Relaxed structures: Sb4O5Br2

One point defect at a time was put into Sb4O5Br2: Br vacancy; Sb vacancy (3-fold site); H interstitial. The perfect cell has 44 atoms. Its lattice was held, and the atoms relaxed.

Sb4O5Br2 (P21/c), relaxed in r2SCAN:
{"group": "P2_1/c", "cell": {"a": 6.725, "b": 5.198, "c": 13.48, "beta": 98.45}, "sites": [["Br", "4e", 0.4842, 0.7088, 0.3823], ["O", "2a", 0, 0, 0], ["O", "4e", 0.0669, 0.6641, 0.7093], ["O", "4e", 0.0677, 0.5064, 0.9187], ["Sb", "4e", 0.1711, 0.7236, 0.0551], ["Sb", "4e", 0.1943, 0.1103, 0.2993]]}

Sb4O5Br2 (P21/c), relaxed in PBEsol:
{"group": "P2_1/c", "cell": {"a": 6.516, "b": 5.166, "c": 13.577, "beta": 96.93}, "sites": [["Br", "4e", 0.4948, 0.706, 0.3825], ["O", "2a", 0, 0, 0], ["O", "4e", 0.0686, 0.5086, 0.9179], ["O", "4e", 0.0739, 0.6679, 0.7092], ["Sb", "4e", 0.1793, 0.7228, 0.0518], ["Sb", "4e", 0.1982, 0.1137, 0.2976]]}

A neutral Br vacancy in Sb4O5Br2 (P21/c), 44-atom cell, spin-polarized, relaxed in r2SCAN:
43
Lattice="-6.7251 5.1979 0.0217 -6.7251 -5.1979 0.0217 4.7869 0 13.3182" pbc="T T T"
O -6.828 0 0.211
Sb -5.646 -1.445 0.717
Sb -5.684 3.762 0.761
O -7.261 -2.681 1.137
O -7.409 2.664 1.105
Br -3.444 1.132 1.647
Br -10.24 1.13 1.651
Sb -1.705 -1.93 2.709
Sb -8.268 -2.01 2.753
O 0.018 -0.743 2.752
O -6.401 -1.085 2.912
O -0.988 1.727 3.941
O -7.725 1.918 3.945
Sb -5.945 -4.64 4.048
Sb -5.556 0.263 4.145
Br -4.334 3.548 4.989
O -6.973 0.021 5.612
O -0.309 0.002 5.63
Sb -8.625 1.224 5.653
Sb -2.007 1.131 5.937
O -1.264 -2.448 6.627
O -1.205 2.718 6.629
Sb 0.032 -1.226 7.385
Sb -6.766 -1.169 7.48
O -8.275 0.109 7.818
O -1.525 0.092 7.805
Br -4.567 -3.729 8.089
Br -4.494 1.437 8.223
Sb -2.665 -0.591 9.343
Sb -9.46 -0.51 9.298
O -0.929 -1.774 9.431
O -7.718 -1.767 9.484
O -2.09 -4.295 10.52
O -2.002 0.792 10.599
Sb -7.03 1.993 10.667
Sb -0.284 2.002 10.652
Br 1.54 -1.094 11.707
Br -5.174 -1.12 11.777
O -1.389 -2.516 12.206
O -1.32 2.568 12.296
Sb -2.99 -3.774 12.628
Sb -3.009 1.423 12.665
O -8.541 0.021 13.252

A neutral Sb vacancy (3-fold site) in Sb4O5Br2 (P21/c), 44-atom cell, spin-polarized, relaxed in r2SCAN:
43
Lattice="-6.7251 5.1979 0.0217 -6.7251 -5.1979 0.0217 4.7869 0 13.3182" pbc="T T T"
O -6.754 0.068 0.04
O -0.178 0.033 0.2
Sb -5.854 -1.448 0.799
Sb -5.609 3.878 0.751
O -7.324 2.625 1.046
O -7.586 -2.532 1.138
Br -10.465 0.795 1.377
Br -3.904 1.504 1.359
O -6.049 4.015 2.695
Sb -8.587 -1.953 2.799
Sb -1.21 -1.674 2.768
O -6.807 -0.862 2.92
O -1.324 1.635 3.793
O -7.749 1.863 3.865
Sb -6.124 0.682 3.961
Br -3.553 -0.722 5.317
O -0.349 -0.302 5.429
O -7.054 0.06 5.634
Sb -1.622 1.128 5.655
Br -3.589 2.895 5.719
Sb -8.805 1.08 6.034
O -7.237 -2.73 6.467
O -1.214 -2.635 6.837
Sb -0.004 -1.17 7.226
Sb -6.618 -1.189 7.483
O -8.368 -0.111 7.731
O -1.536 0.17 7.666
Br -4.382 -3.794 8.221
Br -4.935 1.42 8.545
Sb -2.67 -0.564 9.239
O -7.634 -1.832 9.353
Sb -2.675 4.574 9.401
O -0.981 -1.689 9.536
O -2.069 0.869 10.447
O -1.971 -4.404 10.575
Sb -0.312 1.927 10.611
Sb -0.291 -3.104 10.739
Br -5.04 -1.202 11.569
Br 1.458 -1.024 11.888
O -1.381 2.686 12.13
O -1.483 -2.535 12.325
Sb -3.096 -3.749 12.659
Sb -3.023 1.528 12.658

A neutral Sb vacancy (3-fold site) in Sb4O5Br2 (P21/c), 44-atom cell, spin-polarized, relaxed in PBEsol:
43
Lattice="-6.5163 5.1655 -0.0485 -6.5163 -5.1655 -0.0485 4.7778 0 13.5133" pbc="T T T"
O -6.519 -4.956 0.239
Sb -5.634 -1.372 0.711
Sb -5.432 3.822 0.702
O -7.399 -2.423 1.021
O -7.119 2.722 1.106
Br -3.704 1.418 1.32
Br -9.824 0.691 1.376
Sb -8.373 -1.959 2.748
O -5.597 3.994 2.722
O -6.588 -0.821 2.834
Sb -0.972 -1.385 3.214
O -1.27 1.518 3.762
Sb -5.833 0.687 3.913
O -7.422 1.959 4.055
Br -3.547 -0.815 5.345
O -0.397 -0.513 5.295
O -6.737 0.031 5.612
Sb -1.56 1.046 5.654
Br -3.527 2.815 5.684
Sb -8.532 0.993 5.964
O -6.887 -2.8 6.321
O -1.359 -2.69 7.048
Sb 0.012 -1.327 7.289
Sb -6.304 -1.261 7.415
O -1.449 0.135 7.592
O -8.103 -0.255 7.658
Br -4.371 -3.956 8.294
Br -4.792 1.332 8.469
Sb -2.551 -0.532 9.307
O -7.213 -1.808 9.389
O -0.75 -1.59 9.518
Sb -2.489 4.511 9.513
O -1.957 0.949 10.423
O -1.787 -4.311 10.602
Sb -0.132 -3.04 10.799
Sb -0.206 1.919 10.785
Br -4.616 -1.162 11.648
Br 1.625 -0.979 12.017
O -1.29 2.789 12.253
O -1.308 -2.421 12.378
Sb -2.888 -3.691 12.801
Sb -2.917 1.614 12.998
O -1.631 0.204 13.445

A neutral H interstitial in Sb4O5Br2 (P21/c), 44-atom cell, relaxed in r2SCAN:
45
Lattice="-6.7251 5.1979 0.0217 -6.7251 -5.1979 0.0217 4.7869 0 13.3182" pbc="T T T"
O -6.722 5.072 0.171
Sb -5.584 3.55 0.604
Sb -5.632 -1.577 0.779
O -7.329 -2.691 1.093
O -7.235 2.414 1.121
Br -10.106 0.88 1.558
Br -3.39 0.965 1.593
H -0.39 -0.043 2.114
Sb -8.547 2.975 2.559
Sb -8.418 -2.003 2.664
O -6.706 -0.813 2.73
O -0.112 -0.631 2.845
Sb -5.965 0.606 3.915
O -7.793 1.724 3.886
O -7.664 -3.283 3.995
Sb -5.766 -4.404 4.066
Br -4.251 -1.591 4.906
Br -4.314 3.606 4.896
O -6.984 0.065 5.598
O -0.205 0.215 5.656
Sb -1.984 1.267 5.78
Sb -8.688 1.206 5.931
O -1.109 -2.387 6.524
O -1.289 2.834 6.657
Sb -6.626 -1.164 7.326
Sb 0.108 -1.082 7.294
O -1.459 0.106 7.845
O -8.108 0.156 7.873
Br -4.528 1.4 8.146
Br -4.401 -3.711 8.262
Sb -2.608 -0.648 9.279
Sb -2.569 4.552 9.28
O -7.577 -1.827 9.453
O -0.925 -1.832 9.51
O -2.014 0.803 10.541
O -8.649 0.683 10.642
Sb -6.906 1.932 10.64
Sb -0.216 1.903 10.565
Br 1.693 -1.263 11.747
Br -5.192 -1.226 11.812
O -1.301 2.545 12.191
O -1.212 -2.752 12.297
Sb -2.913 1.248 12.543
Sb -2.896 -3.908 12.563
O -1.731 -0.115 13.212

A neutral H interstitial in Sb4O5Br2 (P21/c), 44-atom cell, relaxed in PBEsol:
45
Lattice="-6.5163 5.1655 -0.0485 -6.5163 -5.1655 -0.0485 4.7778 0 13.5133" pbc="T T T"
O -6.473 5.064 0.241
Sb -5.318 3.474 0.48
Sb -5.381 -1.553 0.693
O -7.119 -2.636 1.027
O -6.992 2.366 1.058
Br -9.812 0.797 1.481
Br -3.305 0.927 1.574
H -0.227 -0.135 1.991
Sb -8.279 2.992 2.524
Sb -8.16 -1.961 2.653
O -6.445 -0.782 2.663
O -0.1 -0.645 2.853
Sb -5.693 0.646 3.869
O -7.535 1.742 3.877
Sb -5.553 -4.377 4.003
O -7.402 -3.261 3.985
Br -4.057 -1.66 4.873
Br -4.13 3.534 4.927
O -6.681 0.099 5.587
O -0.088 0.245 5.734
Sb -8.418 1.205 5.937
Sb -1.911 1.246 5.915
O -1.12 -2.305 6.609
O -1.282 2.88 6.737
Sb -6.313 -1.151 7.301
Sb 0.225 -1.098 7.362
O -7.759 0.2 7.904
O -1.308 0.167 7.936
Br -4.369 1.385 8.162
Br -4.271 -3.706 8.297
Sb -2.48 -0.65 9.346
Sb -2.416 4.51 9.375
O -7.194 -1.813 9.45
O -0.758 -1.792 9.593
O -1.939 0.817 10.619
Sb -0.112 1.84 10.634
O -8.301 0.675 10.689
Sb -6.567 1.897 10.657
Br -4.789 -1.26 11.847
Br 1.874 -1.293 11.92
O -1.176 2.578 12.253
O -1.029 -2.742 12.419
Sb -2.756 1.227 12.721
Sb -2.719 -3.896 12.765
O -1.406 -0.061 13.275
